Relaxed structures: GaAlSbBi

In GaAlSbBi, a fraction x of the Bi atoms was replaced by As. Every composition used one cell of 12 atoms with 3 of these sites, and the atoms and the lattice relaxed.

GaAlSbBi (Cm), relaxed in PBE (VASP):
{"group": "Cm", "cell": {"a": 7.75, "b": 4.474, "c": 7.759, "beta": 109.42}, "sites": [["Al", "2a", 0.0019, 0, 0.0059], ["Bi", "2a", 0.1249, 0.5, 0.8745], ["Ga", "2a", 0.4981, 0, 0.4944], ["Sb", "2a", 0.1252, 0, 0.3752]]}

GaAlSbAs (Cm), relaxed in PBE (VASP):
{"group": "Cm", "cell": {"a": 7.312, "b": 4.222, "c": 7.334, "beta": 109.4}, "sites": [["Al", "2a", 0.0053, 0, 0.0158], ["As", "2a", 0.3746, 0, 0.1236], ["Ga", "2a", 0.4948, 0, 0.4845], ["Sb", "2a", 0.3753, 0.5, 0.6261]]}
